Relaxed structures: YLuTa2O8

In YLuTa2O8, every Y atom was replaced by Al, Sc or La. Each began in the structure of YLuTa2O8, and the atoms and the lattice relaxed within its symmetry.

AlLuTa2O8 (P2), relaxed in PBE (VASP):
{"group": "P2", "cell": {"a": 4.766, "b": 5.693, "c": 5.096, "beta": 90.88}, "sites": [["Al", "1a", 0, 0.1677, 0], ["Lu", "1b", 0, 0.8267, 0.5], ["O", "2e", 0.2262, 0.1298, 0.3173], ["O", "2e", 0.2347, 0.8955, 0.8616], ["O", "2e", 0.2604, 0.38, 0.8232], ["O", "2e", 0.2999, 0.6028, 0.3217], ["Ta", "1c", 0.5, 0.6729, 0], ["Ta", "1d", 0.5, 0.3166, 0.5]]}

ScLuTa2O8 (P2), relaxed in PBE (VASP):
{"group": "P2", "cell": {"a": 4.919, "b": 5.776, "c": 5.203, "beta": 92.14}, "sites": [["Lu", "1b", 0, 0.8158, 0.5], ["O", "2e", 0.2364, 0.1198, 0.3431], ["O", "2e", 0.2385, 0.8864, 0.8558], ["O", "2e", 0.2779, 0.3938, 0.8085], ["O", "2e", 0.2922, 0.6015, 0.3091], ["Sc", "1a", 0, 0.1826, 0], ["Ta", "1c", 0.5, 0.6759, 0], ["Ta", "1d", 0.5, 0.3225, 0.5]]}

LaLuTa2O8 (P2), relaxed in PBE (VASP):
{"group": "P2", "cell": {"a": 5.195, "b": 5.714, "c": 5.378, "beta": 95.73}, "sites": [["La", "1a", 0, 0.228, 0], ["Lu", "1b", 0, 0.7864, 0.5], ["O", "2e", 0.2482, 0.0957, 0.3727], ["O", "2e", 0.2488, 0.889, 0.8441], ["O", "2e", 0.2672, 0.5821, 0.2677], ["O", "2e", 0.2949, 0.4258, 0.7671], ["Ta", "1c", 0.5, 0.6837, 0], ["Ta", "1d", 0.5, 0.3166, 0.5]]}

LaLuTa2O8 (P2), held on the lattice of YLuTa2O8, relaxed in PBE (VASP):
{"group": "P2", "cell": {"a": 5.1, "b": 5.58, "c": 5.283, "beta": 95.65}, "sites": [["La", "1a", 0, 0.2318, 0], ["Lu", "1b", 0, 0.7701, 0.5], ["O", "2e", 0.2523, 0.9039, 0.8374], ["O", "2e", 0.2527, 0.0803, 0.3642], ["O", "2e", 0.2631, 0.5717, 0.2528], ["O", "2e", 0.2768, 0.4425, 0.7453], ["Ta", "1c", 0.5, 0.6929, 0], ["Ta", "1d", 0.5, 0.3084, 0.5]]}
